Relaxed structures: CuGaO2

One point defect at a time was put into CuGaO2: Cu vacancy; Ga-on-Cu antisite. The perfect cell has 32 atoms. Its lattice was held, and the atoms relaxed.

A neutral Cu vacancy in CuGaO2 (P63/mmc), 32-atom cell, relaxed in r2SCAN (VASP):
{"group": "P-6m2", "cell": {"a": 5.946, "c": 11.463}, "sites": [["Cu", "1c", "1/3", "2/3", 0], ["Cu", "3j", 0.3415, 0.1708, 0], ["Cu", "3k", 0.5017, 0.0035, 0.5], ["Ga", "2i", "2/3", "1/3", 0.2491], ["Ga", "6n", 0.164, 0.328, 0.253], ["O", "2g", 0, 0, 0.334], ["O", "2h", "1/3", "2/3", 0.1628], ["O", "6n", 0.3378, 0.1689, 0.16], ["O", "6n", 0.5008, 0.0017, 0.3393]]}

A neutral Ga-on-Cu antisite in CuGaO2 (P63/mmc), 32-atom cell, relaxed in r2SCAN (VASP):
32
Lattice="0 2.9732 -5.1497 0 2.9732 5.1497 11.4634 0 0" pbc="T T T"
Cu 8.584 2.947 -3.468
O 6.725 2.984 -3.424
O 10.443 2.984 -3.424
Ga 0.024 1.509 -2.556
Ga 5.681 1.509 -2.556
O 1.014 3.007 -1.713
Cu 2.852 3.025 -1.731
O 4.69 3.007 -1.713
Ga 8.584 1.014 -1.067
O 6.645 1.532 -0.829
O 10.523 1.532 -0.829
O 6.708 4.466 -0.834
Cu 8.584 4.485 -0.806
O 10.46 4.466 -0.834
Ga 0.028 0.021 0.019
Ga 5.677 0.021 0.019
Ga 0.023 2.996 0.02
Ga 5.682 2.996 0.02
O 1.013 1.503 0.895
Cu 2.852 1.499 0.919
O 4.691 1.503 0.895
O 1.01 4.483 0.879
Cu 2.852 4.487 0.885
O 4.694 4.483 0.879
O 6.711 2.993 1.725
Cu 8.584 3.029 1.746
O 10.457 2.993 1.725
Ga 5.719 1.503 2.591
Ga 11.449 1.503 2.591
O 1.008 2.982 3.445
Cu 2.852 2.968 3.435
O 4.697 2.982 3.445
